Crystal record: BeAg2GeSe4 (Ama2)

BeAg2GeSe4 was modelled from BeAg2GeSe4 (I-4) by rearranging the Ge and Ag atoms into a pattern of space group Ama2.

Structure relaxed by r2SCAN in the program VASP. Relaxed separately: PBEsol (VASP) and the machine-learned potential MACE-MPA-0.

Computing times, on virtual CPUs of a shared Intel Xeon server
Method | k-points | One run
r2SCAN (VASP) | 5×5×4 | 6.6 min on 6 CPUs
PBEsol (VASP) | 5×5×4 | 2.4 min on 4 CPUs
MS-PBEl (VASP) | 5×5×4 | 5.7 min on 4 CPUs
HSE06 (VASP) | 3×3×2 | 9.3 min on 16 CPUs
MACE-MPA-0 | n/a | under 1 s on 1 CPU
One run is the wall time to compute the 16-atom cell from scratch, at fixed geometry with those k-points, plus any analysis of its bands, orbitals and charges, which differs between methods.

The density of states is a broadened average over interpolated bands, and can be 20% or more from the value at the Fermi level itself.

The crystal is orthorhombic (Ama2). Its primitive cell in POSCAR format:
BeAg2GeSe4
1.0
-2.9097 2.9097 5.3371
2.9097 -2.9097 5.3371
6.0444 6.0444 0
Be Ge Ag Se
2 2 4 8
Direct
0.5307 0.4642 0
0.9642 0.0307 0.5
0.4995 0.9995 0.25
0.4995 0.9995 0.75
0.9975 0.4975 0.75
0.9987 0.9929 0
0.4929 0.4987 0.5
0.9975 0.4975 0.25
0.4083 0.8394 0
0.8863 0.3556 0.5
0.8684 0.8965 0.2785
0.3965 0.3684 0.7785
0.3394 0.9083 0.5
0.8556 0.3863 0
0.3965 0.3684 0.2215
0.8684 0.8965 0.7215

Property | Method and value
Formation energy (eV/atom) | r2SCAN gives −0.288, PBEsol gives −0.211, MACE-MPA-0 gives −0.256
Volume per atom (Å³) | r2SCAN gives 23.47, PBEsol gives 22.82, MACE-MPA-0 gives 24.15
Density of states within 0.4 eV of E_F (states/eV per atom) | r2SCAN gives 0.38, PBEsol gives 0.39

It has no band gap in r2SCAN, and the states at the Fermi level are mainly Se p and Ag d.

At 0 K, MACE-MPA-0 finds it unstable, with imaginary vibration at the zone centre (down to 62i cm⁻¹). In r2SCAN another ordering, of space group C2, lies 126 meV/atom lower.